Relaxed structures: CdZn4Se4Te

Hydrostatic pressure was applied to CdZn4Se4Te. The atoms and the lattice relaxed at each pressure.

CdZn4Se4Te (R3m), relaxed in GAM (VASP):
{"group": "R3m", "cell": {"a": 4.252, "c": 52.581}, "sites": [["Cd", "3a", 0, 0, 0.0045], ["Se", "3a", 0, 0, 0.056], ["Se", "3a", 0, 0, 0.2454], ["Se", "3a", 0, 0, 0.4526], ["Se", "3a", 0, 0, 0.849], ["Te", "3a", 0, 0, 0.6455], ["Zn", "3a", 0, 0, 0.1974], ["Zn", "3a", 0, 0, 0.4047], ["Zn", "3a", 0, 0, 0.5939], ["Zn", "3a", 0, 0, 0.8011]]}

CdZn4Se4Te (R3m), relaxed in PBEsol+U (VASP):
{"group": "R3m", "cell": {"a": 4.065, "c": 50.621}, "sites": [["Cd", "3a", 0, 0, 0.9947], ["Se", "3a", 0, 0, 0.151], ["Se", "3a", 0, 0, 0.5472], ["Se", "3a", 0, 0, 0.7548], ["Se", "3a", 0, 0, 0.9433], ["Te", "3a", 0, 0, 0.3553], ["Zn", "3a", 0, 0, 0.1989], ["Zn", "3a", 0, 0, 0.4067], ["Zn", "3a", 0, 0, 0.5951], ["Zn", "3a", 0, 0, 0.8028]]}

CdZn4Se4Te (R3m), relaxed in r2SCANh+SOC (our DFT code):
{"group": "R3m", "cell": {"a": 4.11, "c": 51.102}, "sites": [["Cd", "3a", 0, 0, 0.995], ["Se", "3a", 0, 0, 0.151], ["Se", "3a", 0, 0, 0.5473], ["Se", "3a", 0, 0, 0.7547], ["Se", "3a", 0, 0, 0.9437], ["Te", "3a", 0, 0, 0.3549], ["Zn", "3a", 0, 0, 0.199], ["Zn", "3a", 0, 0, 0.4063], ["Zn", "3a", 0, 0, 0.5953], ["Zn", "3a", 0, 0, 0.8027]]}

CdZn4Se4Te (R3m), relaxed in LDA (CP2K):
{"group": "R3m", "cell": {"a": 4.054, "c": 50.42}, "sites": [["Cd", "3a", 0, 0, 0.9948], ["Se", "3a", 0, 0, 0.151], ["Se", "3a", 0, 0, 0.5473], ["Se", "3a", 0, 0, 0.7547], ["Se", "3a", 0, 0, 0.9436], ["Te", "3a", 0, 0, 0.355], ["Zn", "3a", 0, 0, 0.1991], ["Zn", "3a", 0, 0, 0.4065], ["Zn", "3a", 0, 0, 0.5954], ["Zn", "3a", 0, 0, 0.8028]]}

CdZn4Se4Te (R3m), at 0.5 GPa, relaxed in r2SCAN (our DFT code):
{"group": "R3m", "cell": {"a": 4.101, "c": 50.992}, "sites": [["Cd", "3a", 0, 0, 0.995], ["Se", "3a", 0, 0, 0.151], ["Se", "3a", 0, 0, 0.5473], ["Se", "3a", 0, 0, 0.7547], ["Se", "3a", 0, 0, 0.9436], ["Te", "3a", 0, 0, 0.355], ["Zn", "3a", 0, 0, 0.199], ["Zn", "3a", 0, 0, 0.4064], ["Zn", "3a", 0, 0, 0.5953], ["Zn", "3a", 0, 0, 0.8027]]}

CdZn4Se4Te (R3m), at 0.5 GPa, relaxed in PBEsol (our DFT code):
{"group": "R3m", "cell": {"a": 4.072, "c": 50.684}, "sites": [["Cd", "3a", 0, 0, 0.0052], ["Se", "3a", 0, 0, 0.0563], ["Se", "3a", 0, 0, 0.2454], ["Se", "3a", 0, 0, 0.4527], ["Se", "3a", 0, 0, 0.849], ["Te", "3a", 0, 0, 0.645], ["Zn", "3a", 0, 0, 0.1973], ["Zn", "3a", 0, 0, 0.4046], ["Zn", "3a", 0, 0, 0.5936], ["Zn", "3a", 0, 0, 0.801]]}

CdZn4Se4Te (R3m), at 0.5 GPa, relaxed in HSE06 (our DFT code):
{"group": "R3m", "cell": {"a": 4.124, "c": 51.197}, "sites": [["Cd", "3a", 0, 0, 0.0049], ["Se", "3a", 0, 0, 0.0561], ["Se", "3a", 0, 0, 0.2455], ["Se", "3a", 0, 0, 0.4526], ["Se", "3a", 0, 0, 0.849], ["Te", "3a", 0, 0, 0.6453], ["Zn", "3a", 0, 0, 0.1974], ["Zn", "3a", 0, 0, 0.4045], ["Zn", "3a", 0, 0, 0.5938], ["Zn", "3a", 0, 0, 0.8009]]}

CdZn4Se4Te (R3m), at 0.5 GPa, relaxed in r2SCANh+SOC (our DFT code):
{"group": "R3m", "cell": {"a": 4.098, "c": 50.974}, "sites": [["Cd", "3a", 0, 0, 0.0051], ["Se", "3a", 0, 0, 0.0563], ["Se", "3a", 0, 0, 0.2453], ["Se", "3a", 0, 0, 0.4527], ["Se", "3a", 0, 0, 0.849], ["Te", "3a", 0, 0, 0.6451], ["Zn", "3a", 0, 0, 0.1973], ["Zn", "3a", 0, 0, 0.4047], ["Zn", "3a", 0, 0, 0.5936], ["Zn", "3a", 0, 0, 0.801]]}

CdZn4Se4Te (R3m), at 0.5 GPa, relaxed in LDA (CP2K):
{"group": "R3m", "cell": {"a": 4.043, "c": 50.317}, "sites": [["Cd", "3a", 0, 0, 0.0053], ["Se", "3a", 0, 0, 0.0565], ["Se", "3a", 0, 0, 0.2453], ["Se", "3a", 0, 0, 0.4527], ["Se", "3a", 0, 0, 0.849], ["Te", "3a", 0, 0, 0.6449], ["Zn", "3a", 0, 0, 0.1972], ["Zn", "3a", 0, 0, 0.4047], ["Zn", "3a", 0, 0, 0.5935], ["Zn", "3a", 0, 0, 0.8009]]}

CdZn4Se4Te (R3m), at 1 GPa, relaxed in r2SCAN (our DFT code):
{"group": "R3m", "cell": {"a": 4.089, "c": 50.877}, "sites": [["Cd", "3a", 0, 0, 0.9949], ["Se", "3a", 0, 0, 0.151], ["Se", "3a", 0, 0, 0.5473], ["Se", "3a", 0, 0, 0.7547], ["Se", "3a", 0, 0, 0.9436], ["Te", "3a", 0, 0, 0.3551], ["Zn", "3a", 0, 0, 0.199], ["Zn", "3a", 0, 0, 0.4064], ["Zn", "3a", 0, 0, 0.5953], ["Zn", "3a", 0, 0, 0.8027]]}

CdZn4Se4Te (R3m), at 1 GPa, relaxed in PBEsol (our DFT code):
{"group": "R3m", "cell": {"a": 4.06, "c": 50.564}, "sites": [["Cd", "3a", 0, 0, 0.0052], ["Se", "3a", 0, 0, 0.0563], ["Se", "3a", 0, 0, 0.2454], ["Se", "3a", 0, 0, 0.4527], ["Se", "3a", 0, 0, 0.849], ["Te", "3a", 0, 0, 0.645], ["Zn", "3a", 0, 0, 0.1973], ["Zn", "3a", 0, 0, 0.4046], ["Zn", "3a", 0, 0, 0.5935], ["Zn", "3a", 0, 0, 0.801]]}

CdZn4Se4Te (R3m), at 1 GPa, relaxed in HSE06 (our DFT code):
{"group": "R3m", "cell": {"a": 4.111, "c": 51.065}, "sites": [["Cd", "3a", 0, 0, 0.0049], ["Se", "3a", 0, 0, 0.0561], ["Se", "3a", 0, 0, 0.2455], ["Se", "3a", 0, 0, 0.4526], ["Se", "3a", 0, 0, 0.849], ["Te", "3a", 0, 0, 0.6453], ["Zn", "3a", 0, 0, 0.1974], ["Zn", "3a", 0, 0, 0.4045], ["Zn", "3a", 0, 0, 0.5938], ["Zn", "3a", 0, 0, 0.8009]]}

CdZn4Se4Te (R3m), at 1 GPa, relaxed in r2SCANh+SOC (our DFT code):
{"group": "R3m", "cell": {"a": 4.086, "c": 50.854}, "sites": [["Cd", "3a", 0, 0, 0.0051], ["Se", "3a", 0, 0, 0.0563], ["Se", "3a", 0, 0, 0.2453], ["Se", "3a", 0, 0, 0.4527], ["Se", "3a", 0, 0, 0.849], ["Te", "3a", 0, 0, 0.645], ["Zn", "3a", 0, 0, 0.1973], ["Zn", "3a", 0, 0, 0.4047], ["Zn", "3a", 0, 0, 0.5936], ["Zn", "3a", 0, 0, 0.801]]}

CdZn4Se4Te (R3m), at 1 GPa, relaxed in LDA (CP2K):
{"group": "R3m", "cell": {"a": 4.032, "c": 50.211}, "sites": [["Cd", "3a", 0, 0, 0.0053], ["Se", "3a", 0, 0, 0.0565], ["Se", "3a", 0, 0, 0.2453], ["Se", "3a", 0, 0, 0.4527], ["Se", "3a", 0, 0, 0.849], ["Te", "3a", 0, 0, 0.6449], ["Zn", "3a", 0, 0, 0.1972], ["Zn", "3a", 0, 0, 0.4047], ["Zn", "3a", 0, 0, 0.5935], ["Zn", "3a", 0, 0, 0.8009]]}

CdZn4Se4Te (R3m), at 1.5 GPa, relaxed in r2SCAN (our DFT code):
{"group": "R3m", "cell": {"a": 4.077, "c": 50.762}, "sites": [["Cd", "3a", 0, 0, 0.9948], ["Se", "3a", 0, 0, 0.151], ["Se", "3a", 0, 0, 0.5473], ["Se", "3a", 0, 0, 0.7548], ["Se", "3a", 0, 0, 0.9435], ["Te", "3a", 0, 0, 0.3551], ["Zn", "3a", 0, 0, 0.199], ["Zn", "3a", 0, 0, 0.4065], ["Zn", "3a", 0, 0, 0.5953], ["Zn", "3a", 0, 0, 0.8027]]}

CdZn4Se4Te (R3m), at 1.5 GPa, relaxed in PBEsol (our DFT code):
{"group": "R3m", "cell": {"a": 4.049, "c": 50.439}, "sites": [["Cd", "3a", 0, 0, 0.9947], ["Se", "3a", 0, 0, 0.151], ["Se", "3a", 0, 0, 0.5473], ["Se", "3a", 0, 0, 0.7547], ["Se", "3a", 0, 0, 0.9436], ["Te", "3a", 0, 0, 0.3551], ["Zn", "3a", 0, 0, 0.1991], ["Zn", "3a", 0, 0, 0.4065], ["Zn", "3a", 0, 0, 0.5954], ["Zn", "3a", 0, 0, 0.8028]]}

CdZn4Se4Te (R3m), at 1.5 GPa, relaxed in HSE06 (our DFT code):
{"group": "R3m", "cell": {"a": 4.099, "c": 50.949}, "sites": [["Cd", "3a", 0, 0, 0.005], ["Se", "3a", 0, 0, 0.0562], ["Se", "3a", 0, 0, 0.2455], ["Se", "3a", 0, 0, 0.4526], ["Se", "3a", 0, 0, 0.849], ["Te", "3a", 0, 0, 0.6452], ["Zn", "3a", 0, 0, 0.1974], ["Zn", "3a", 0, 0, 0.4045], ["Zn", "3a", 0, 0, 0.5937], ["Zn", "3a", 0, 0, 0.8009]]}

CdZn4Se4Te (R3m), at 1.5 GPa, relaxed in r2SCANh+SOC (our DFT code):
{"group": "R3m", "cell": {"a": 4.074, "c": 50.739}, "sites": [["Cd", "3a", 0, 0, 0.0052], ["Se", "3a", 0, 0, 0.0564], ["Se", "3a", 0, 0, 0.2453], ["Se", "3a", 0, 0, 0.4527], ["Se", "3a", 0, 0, 0.849], ["Te", "3a", 0, 0, 0.645], ["Zn", "3a", 0, 0, 0.1973], ["Zn", "3a", 0, 0, 0.4047], ["Zn", "3a", 0, 0, 0.5936], ["Zn", "3a", 0, 0, 0.801]]}

CdZn4Se4Te (R3m), at 1.5 GPa, relaxed in LDA (CP2K):
{"group": "R3m", "cell": {"a": 4.022, "c": 50.094}, "sites": [["Cd", "3a", 0, 0, 0.0054], ["Se", "3a", 0, 0, 0.0565], ["Se", "3a", 0, 0, 0.2453], ["Se", "3a", 0, 0, 0.4527], ["Se", "3a", 0, 0, 0.849], ["Te", "3a", 0, 0, 0.6449], ["Zn", "3a", 0, 0, 0.1972], ["Zn", "3a", 0, 0, 0.4047], ["Zn", "3a", 0, 0, 0.5934], ["Zn", "3a", 0, 0, 0.8009]]}

CdZn4Se4Te (R3m), at 2 GPa, relaxed in r2SCAN (our DFT code):
{"group": "R3m", "cell": {"a": 4.066, "c": 50.651}, "sites": [["Cd", "3a", 0, 0, 0.0052], ["Se", "3a", 0, 0, 0.0565], ["Se", "3a", 0, 0, 0.2452], ["Se", "3a", 0, 0, 0.4527], ["Se", "3a", 0, 0, 0.849], ["Te", "3a", 0, 0, 0.6448], ["Zn", "3a", 0, 0, 0.1972], ["Zn", "3a", 0, 0, 0.4047], ["Zn", "3a", 0, 0, 0.5935], ["Zn", "3a", 0, 0, 0.801]]}

CdZn4Se4Te (R3m), at 2 GPa, relaxed in PBEsol (our DFT code):
{"group": "R3m", "cell": {"a": 4.038, "c": 50.333}, "sites": [["Cd", "3a", 0, 0, 0.0053], ["Se", "3a", 0, 0, 0.0564], ["Se", "3a", 0, 0, 0.2453], ["Se", "3a", 0, 0, 0.4527], ["Se", "3a", 0, 0, 0.849], ["Te", "3a", 0, 0, 0.6449], ["Zn", "3a", 0, 0, 0.1972], ["Zn", "3a", 0, 0, 0.4046], ["Zn", "3a", 0, 0, 0.5935], ["Zn", "3a", 0, 0, 0.801]]}

CdZn4Se4Te (R3m), at 2 GPa, relaxed in GAM (VASP):
{"group": "R3m", "cell": {"a": 4.185, "c": 51.908}, "sites": [["Cd", "3a", 0, 0, 0.9953], ["Se", "3a", 0, 0, 0.151], ["Se", "3a", 0, 0, 0.5473], ["Se", "3a", 0, 0, 0.7546], ["Se", "3a", 0, 0, 0.9438], ["Te", "3a", 0, 0, 0.3547], ["Zn", "3a", 0, 0, 0.1989], ["Zn", "3a", 0, 0, 0.4062], ["Zn", "3a", 0, 0, 0.5953], ["Zn", "3a", 0, 0, 0.8027]]}

CdZn4Se4Te (R3m), at 2 GPa, relaxed in PBEsol+U (VASP):
{"group": "R3m", "cell": {"a": 4.019, "c": 50.141}, "sites": [["Cd", "3a", 0, 0, 0.9945], ["Se", "3a", 0, 0, 0.151], ["Se", "3a", 0, 0, 0.5471], ["Se", "3a", 0, 0, 0.7549], ["Se", "3a", 0, 0, 0.9432], ["Te", "3a", 0, 0, 0.3555], ["Zn", "3a", 0, 0, 0.199], ["Zn", "3a", 0, 0, 0.4069], ["Zn", "3a", 0, 0, 0.5951], ["Zn", "3a", 0, 0, 0.8029]]}

CdZn4Se4Te (R3m), at 2 GPa, relaxed in HSE06 (our DFT code):
{"group": "R3m", "cell": {"a": 4.087, "c": 50.827}, "sites": [["Cd", "3a", 0, 0, 0.005], ["Se", "3a", 0, 0, 0.0562], ["Se", "3a", 0, 0, 0.2455], ["Se", "3a", 0, 0, 0.4526], ["Se", "3a", 0, 0, 0.849], ["Te", "3a", 0, 0, 0.6452], ["Zn", "3a", 0, 0, 0.1973], ["Zn", "3a", 0, 0, 0.4045], ["Zn", "3a", 0, 0, 0.5937], ["Zn", "3a", 0, 0, 0.8009]]}

CdZn4Se4Te (R3m), at 2 GPa, relaxed in r2SCANh+SOC (our DFT code):
{"group": "R3m", "cell": {"a": 4.063, "c": 50.628}, "sites": [["Cd", "3a", 0, 0, 0.0052], ["Se", "3a", 0, 0, 0.0564], ["Se", "3a", 0, 0, 0.2453], ["Se", "3a", 0, 0, 0.4527], ["Se", "3a", 0, 0, 0.849], ["Te", "3a", 0, 0, 0.6449], ["Zn", "3a", 0, 0, 0.1973], ["Zn", "3a", 0, 0, 0.4047], ["Zn", "3a", 0, 0, 0.5936], ["Zn", "3a", 0, 0, 0.801]]}

CdZn4Se4Te (R3m), at 2 GPa, relaxed in LDA (CP2K):
{"group": "R3m", "cell": {"a": 4.011, "c": 49.998}, "sites": [["Cd", "3a", 0, 0, 0.9945], ["Se", "3a", 0, 0, 0.151], ["Se", "3a", 0, 0, 0.5473], ["Se", "3a", 0, 0, 0.7547], ["Se", "3a", 0, 0, 0.9434], ["Te", "3a", 0, 0, 0.3552], ["Zn", "3a", 0, 0, 0.1991], ["Zn", "3a", 0, 0, 0.4066], ["Zn", "3a", 0, 0, 0.5953], ["Zn", "3a", 0, 0, 0.8029]]}
